Computed properties of Ta3NbC2N2 (P-6m2)

The starting structure is that of TaN (P-6m2), with 1/2 of the N replaced by C and 1/4 of the Ta replaced by Nb in one ordered arrangement.

The geometry is from r2SCAN (our DFT code, 500 eV cutoff) under symmetry constraints. Values from PBEsol (our DFT code) follow a separate relaxation.

Computing times, on virtual CPUs of a shared AMD EPYC server
Method | k-points | One run
r2SCAN (our DFT code) | 14×14×3 | 49 s on 1 CPU
PBEsol (our DFT code) | 14×14×3 | 26 s on 1 CPU
MN15-L (VASP) | 14×14×3 | not given
LAK (VASP) | 14×14×3 | not given
HSE06 (our DFT code) | 11×11×3 | 41 s on 4 CPUs
PBEsol+DMFT (w2dynamics) | 20×20×4 | not given
One run is the wall time to compute the 8-atom cell from scratch, at fixed geometry with those k-points, plus any analysis of its bands, orbitals and charges, which differs between methods. DMFT's k-points and times are for primitive cells, which can have fewer atoms, and one run covers its bands and all the iterations of its loop.

The formation energy's elemental references include diamond-cubic C. The resistivity is only the part that phonons cause in a perfect, ordered crystal, by the Boltzmann equation with harmonic phonons and no thermal expansion. In tests, half of 74 compounds measured 1.1 to 2 times r2SCAN's value, or 1.2 to 2.1 times PBEsol's, in part from their defects. A quarter measured more, carbides often several times as much, and a few about a third less than was computed. Spin-orbit coupling is left out, and can matter with Ta: in tests with Ta, W, Re, Ir and Pt, leaving it out put the resistivity 4 to 36% low. The mean over directions is the inverse of the mean conductivity, and is near a polycrystal's value.

data_Ta3NbC2N2
_symmetry_space_group_name_H-M 'P-6m2'
_symmetry_Int_Tables_number 187
_cell_length_a 2.993
_cell_length_b 2.993
_cell_length_c 11.478
_cell_angle_alpha 90
_cell_angle_beta 90
_cell_angle_gamma 120
loop_
_atom_site_label
_atom_site_fract_x
_atom_site_fract_y
_atom_site_fract_z
C1 0.6667 0.3333 0.1288
N1 0.6667 0.3333 0.3785
Nb1 0 0 0
Ta1 0 0 0.2483
Ta2 0 0 0.5

Method | Formation energy (eV/atom) | Volume per atom (Å³) | Resistivity from phonons at 300 K (mean over directions), in μΩ cm | Bulk modulus (GPa)
r2SCAN | −0.822 | 11.13 | 34.0 | n/a
PBEsol | −0.805 | 10.95 | 26.2 | 325

It has no band gap in r2SCAN, and the states at the Fermi level are mainly Ta d and Nb d. It has none in HSE06 either. Dynamical mean-field theory (PBEsol+DMFT in w2dynamics; U = 3.1 eV and J = 0.48 eV on Nb d; a static U of 6 eV on N p) describes the paramagnet at 600 K. Such results depend on U and J, and some true Mott insulators stay metals. The paramagnet is a Fermi liquid. It has a mass enhancement of 1.0 and no large unscreened d moment.

At 0 K, r2SCAN finds no imaginary vibration in a supercell of 400 atoms.